Relaxed structures: Mg2ZnN2

Films of Mg2ZnN2 with (100) faces were cut to different thicknesses. Each has the bulk's composition, and bare surfaces. Indices refer to the conventional cell of the ordered crystal (C2/m). The in-plane lattice was held at the bulk's, and all atoms relaxed.

Mg2ZnN2 (C2/m), relaxed in r2SCAN+D3(BJ)-ATM:
{"group": "C2/m", "cell": {"a": 11.056, "b": 3.873, "c": 7.326, "beta": 123.33}, "sites": [["Mg", "4i", 0.0524, 0, 0.2295], ["Mg", "4i", 0.1634, 0.5, 0.0029], ["N", "4i", 0.0242, 0.5, 0.3081], ["N", "4i", 0.1795, 0, 0.0987], ["Zn", "4i", 0.1411, 0.5, 0.6174]]}

The (100) surface of Mg2ZnN2 (C2/m), 4.6 Å film, relaxed in r2SCAN:
10
Lattice="3.8746 0 0 0 7.3759 0 0 0 16.3217" pbc="T T F"
Mg 0 4.223 6.3
N 1.937 4.662 6.624
Zn 0 0.168 7.062
N 0 2.076 7.5
Mg 1.937 2.928 7.9
Mg 1.937 5.712 8.421
N 0 6.563 8.821
Zn 0 1.095 9.26
N 1.937 3.977 9.698
Mg 0 4.417 10.022

The (100) surface of Mg2ZnN2 (C2/m), 4.6 Å film, relaxed in PBEsol:
10
Lattice="3.9169 0 0 0 7.2805 0 0 0 16.3217" pbc="T T F"
Mg 0 4.207 6.341
N 1.958 4.645 6.64
Zn 0 0.132 7.066
N 0 2.051 7.465
Mg 1.958 2.856 7.867
Mg 1.958 5.672 8.455
N 0 6.477 8.856
Zn 0 1.115 9.256
N 1.958 3.883 9.682
Mg 0 4.321 9.981

The (100) surface of Mg2ZnN2 (C2/m), 4.6 Å film, relaxed in r2SCAN+D3(BJ)-ATM:
10
Lattice="3.8663 0 0 0 7.3379 0 0 0 16.3217" pbc="T T F"
Mg 0 4.233 6.296
N 1.933 4.676 6.628
Zn 0 0.142 7.07
N 0 2.06 7.471
Mg 1.933 2.911 7.872
Mg 1.933 5.684 8.45
N 0 6.535 8.85
Zn 0 1.115 9.252
N 1.933 3.919 9.694
Mg 0 4.362 10.026

The (100) surface of Mg2ZnN2 (C2/m), 9.3 Å film, relaxed in r2SCAN:
20
Lattice="3.8746 0 0 0 7.3759 0 0 0 20.9472" pbc="T T F"
Mg 0 5.244 6.209
N 1.937 4.994 6.344
Mg 1.937 3.068 6.847
N 0 2.551 7.355
Zn 0 0.76 7.501
Mg 1.937 5.601 8.29
N 0 6.495 8.399
Mg 0 3.18 9.428
N 1.937 3.991 9.824
Zn 0 0.219 9.917
Zn 1.937 5.364 11.031
N 0 1.592 11.123
Mg 1.937 2.404 11.519
N 1.937 6.464 12.548
Mg 0 7.358 12.657
Zn 1.937 4.823 13.446
N 1.937 3.032 13.592
Mg 0 2.515 14.1
N 0 0.589 14.603
Mg 1.937 0.339 14.738

The (100) surface of Mg2ZnN2 (C2/m), 9.3 Å film, relaxed in PBEsol:
20
Lattice="3.9169 0 0 0 7.2805 0 0 0 20.9472" pbc="T T F"
Mg 0 5.096 6.227
N 1.958 4.929 6.338
Mg 1.958 3.004 6.87
N 0 2.537 7.345
Zn 0 0.744 7.504
Mg 1.958 5.538 8.284
N 0 6.389 8.405
Mg 0 3.157 9.433
N 1.958 3.933 9.823
Zn 0 0.197 9.927
Zn 1.958 5.314 11.02
N 0 1.578 11.124
Mg 1.958 2.354 11.514
N 1.958 6.403 12.542
Mg 0 7.254 12.663
Zn 1.958 4.767 13.443
N 1.958 2.974 13.602
Mg 0 2.507 14.077
N 0 0.582 14.609
Mg 1.958 0.415 14.721

The (100) surface of Mg2ZnN2 (C2/m), 9.3 Å film, relaxed in r2SCAN+D3(BJ)-ATM:
20
Lattice="3.8663 0 0 0 7.3379 0 0 0 20.9472" pbc="T T F"
Mg 0 5.217 6.221
N 1.933 4.969 6.35
Mg 1.933 3.044 6.852
N 0 2.535 7.363
Zn 0 0.746 7.508
Mg 1.933 5.563 8.297
N 0 6.447 8.408
Mg 0 3.16 9.433
N 1.933 3.967 9.827
Zn 0 0.21 9.922
Zn 1.933 5.345 11.025
N 0 1.587 11.12
Mg 1.933 2.394 11.514
N 1.933 6.445 12.539
Mg 0 7.329 12.65
Zn 1.933 4.808 13.439
N 1.933 3.019 13.584
Mg 0 2.51 14.095
N 0 0.585 14.597
Mg 1.933 0.337 14.727

The (100) surface of Mg2ZnN2 (C2/m), 13.9 Å film, relaxed in r2SCAN:
30
Lattice="3.8746 0 0 0 7.3759 0 0 0 25.5726" pbc="T T F"
Mg 0 5.458 6.244
N 1.937 5.156 6.353
Mg 1.937 3.203 6.703
N 0 2.652 7.215
Zn 0 0.873 7.451
Mg 1.937 5.696 8.349
N 0 6.599 8.344
Mg 0 3.441 9.194
N 1.937 4.06 9.742
Zn 0 0.269 9.864
N 0 1.586 11.124
Mg 1.937 2.38 11.087
Zn 1.937 5.027 11.431
Mg 0 7.262 12.525
N 1.937 6.491 12.662
N 1.937 3.412 12.91
Mg 0 2.641 13.047
Zn 1.937 4.876 14.142
N 0 0.941 14.448
Mg 1.937 0.147 14.485
Zn 0 2.258 15.708
N 1.937 5.843 15.83
Mg 0 6.462 16.378
N 0 3.304 17.228
Mg 1.937 4.207 17.224
Zn 0 1.654 18.121
N 0 7.251 18.357
Mg 1.937 6.7 18.869
N 1.937 4.747 19.22
Mg 0 4.445 19.329

The (100) surface of Mg2ZnN2 (C2/m), 13.9 Å film, relaxed in PBEsol:
30
Lattice="3.9169 0 0 0 7.2805 0 0 0 25.5726" pbc="T T F"
N 1.958 5.08 6.349
Mg 0 5.309 6.254
Mg 1.958 3.128 6.737
N 0 2.621 7.221
Zn 0 0.84 7.459
Mg 1.958 5.615 8.348
N 0 6.473 8.354
Mg 0 3.394 9.221
N 1.958 3.99 9.751
Zn 0 0.231 9.876
N 0 1.559 11.122
Mg 1.958 2.303 11.092
Zn 1.958 4.962 11.425
Mg 0 7.147 12.538
N 1.958 6.415 12.662
N 1.958 3.359 12.911
Mg 0 2.628 13.034
Zn 1.958 4.813 14.148
Mg 1.958 0.192 14.481
N 0 0.935 14.451
Zn 0 2.263 15.696
N 1.958 5.785 15.822
Mg 0 6.381 16.352
N 0 3.302 17.219
Mg 1.958 4.16 17.224
Zn 0 1.654 18.114
N 0 7.154 18.352
Mg 1.958 6.647 18.835
N 1.958 4.695 19.224
Mg 0 4.466 19.318

The (100) surface of Mg2ZnN2 (C2/m), 13.9 Å film, relaxed in r2SCAN+D3(BJ)-ATM:
30
Lattice="3.8663 0 0 0 7.3379 0 0 0 25.5726" pbc="T T F"
Mg 0 5.418 6.259
N 1.933 5.121 6.366
Mg 1.933 3.171 6.723
N 0 2.627 7.235
Zn 0 0.85 7.469
Mg 1.933 5.652 8.364
N 0 6.541 8.364
Mg 0 3.408 9.214
N 1.933 4.026 9.753
Zn 0 0.249 9.88
N 0 1.575 11.128
Mg 1.933 2.355 11.094
Zn 1.933 5 11.43
Mg 0 7.221 12.529
N 1.933 6.46 12.66
N 1.933 3.391 12.913
Mg 0 2.631 13.044
Zn 1.933 4.852 14.142
N 0 0.939 14.445
Mg 1.933 0.159 14.478
Zn 0 2.265 15.693
N 1.933 5.826 15.82
Mg 0 6.444 16.359
N 0 3.311 17.209
Mg 1.933 4.2 17.209
Zn 0 1.664 18.104
N 0 7.225 18.337
Mg 1.933 6.681 18.85
N 1.933 4.731 19.206
Mg 0 4.434 19.314

The (100) surface of Mg2ZnN2 (C2/m), 18.5 Å film, relaxed in r2SCAN:
40
Lattice="3.8746 0 0 0 7.3759 0 0 0 30.198" pbc="T T F"
Mg 0 5.443 6.243
N 1.937 5.146 6.351
Mg 1.937 3.198 6.717
N 0 2.65 7.229
Zn 0 0.866 7.428
Mg 1.937 5.69 8.344
N 0 6.6 8.338
Mg 0 3.394 9.232
N 1.937 4.055 9.75
Zn 0 0.306 9.836
N 0 1.615 11.11
Mg 1.937 2.407 11.156
Zn 1.937 5.065 11.374
Mg 0 7.304 12.464
N 1.937 6.523 12.598
N 1.937 3.401 12.977
Mg 0 2.664 13.254
Zn 1.937 4.967 14.043
Mg 1.937 0.322 14.334
N 0 0.909 14.453
N 1.937 5.938 15.745
Mg 0 6.524 15.864
Zn 0 1.879 16.155
Mg 1.937 4.183 16.944
N 0 3.446 17.221
N 0 0.324 17.599
Mg 1.937 6.919 17.734
Zn 0 1.782 18.824
Mg 0 4.439 19.042
N 1.937 5.232 19.087
N 0 2.791 20.448
Zn 1.937 6.54 20.362
Mg 1.937 3.453 20.966
N 1.937 0.247 21.86
Mg 0 1.156 21.854
Zn 1.937 5.981 22.77
N 1.937 4.197 22.969
Mg 0 3.649 23.481
N 0 1.7 23.847
Mg 1.937 1.404 23.955

The (100) surface of Mg2ZnN2 (C2/m), 18.5 Å film, relaxed in PBEsol:
40
Lattice="3.9169 0 0 0 7.2805 0 0 0 30.198" pbc="T T F"
Mg 0 5.299 6.262
N 1.958 5.076 6.353
Mg 1.958 3.127 6.753
N 0 2.623 7.235
Zn 0 0.838 7.442
Mg 1.958 5.614 8.349
N 0 6.48 8.353
Mg 0 3.352 9.258
N 1.958 3.986 9.76
Zn 0 0.27 9.855
N 0 1.587 11.118
Mg 1.958 2.331 11.163
Zn 1.958 4.998 11.373
Mg 0 7.185 12.487
N 1.958 6.442 12.605
N 1.958 3.337 12.983
Mg 0 2.641 13.244
Zn 1.958 4.9 14.049
Mg 1.958 0.361 14.342
N 0 0.896 14.456
N 1.958 5.863 15.742
Mg 0 6.397 15.856
Zn 0 1.859 16.149
Mg 1.958 4.117 16.954
N 0 3.421 17.215
N 0 0.316 17.593
Mg 1.958 6.854 17.711
Zn 0 1.76 18.825
Mg 0 4.427 19.035
N 1.958 5.171 19.08
Zn 1.958 6.488 20.343
N 0 2.772 20.438
Mg 1.958 3.406 20.939
N 1.958 0.279 21.845
Mg 0 1.144 21.849
Zn 1.958 5.921 22.756
N 1.958 4.135 22.963
Mg 0 3.631 23.445
N 0 1.682 23.845
Mg 1.958 1.459 23.936

The (100) surface of Mg2ZnN2 (C2/m), 18.5 Å film, relaxed in r2SCAN+D3(BJ)-ATM:
40
Lattice="3.8663 0 0 0 7.3379 0 0 0 30.198" pbc="T T F"
Mg 0 5.412 6.266
N 1.933 5.119 6.371
Mg 1.933 3.173 6.742
N 0 2.631 7.254
Zn 0 0.849 7.452
Mg 1.933 5.651 8.366
N 0 6.548 8.364
Mg 0 3.366 9.257
N 1.933 4.025 9.766
Zn 0 0.291 9.857
N 0 1.605 11.122
Mg 1.933 2.385 11.169
Zn 1.933 5.038 11.382
Mg 0 7.263 12.475
N 1.933 6.491 12.605
N 1.933 3.377 12.985
Mg 0 2.651 13.259
Zn 1.933 4.939 14.049
Mg 1.933 0.327 14.338
N 0 0.903 14.454
N 1.933 5.908 15.744
Mg 0 6.484 15.86
Zn 0 1.873 16.149
Mg 1.933 4.16 16.939
N 0 3.434 17.213
N 0 0.321 17.593
Mg 1.933 6.887 17.723
Zn 0 1.773 18.816
Mg 0 4.426 19.029
N 1.933 5.206 19.076
Zn 1.933 6.52 20.341
N 0 2.786 20.432
Mg 1.933 3.446 20.941
N 1.933 0.263 21.834
Mg 0 1.16 21.832
Zn 1.933 5.962 22.746
N 1.933 4.18 22.944
Mg 0 3.638 23.456
N 0 1.692 23.827
Mg 1.933 1.4 23.932
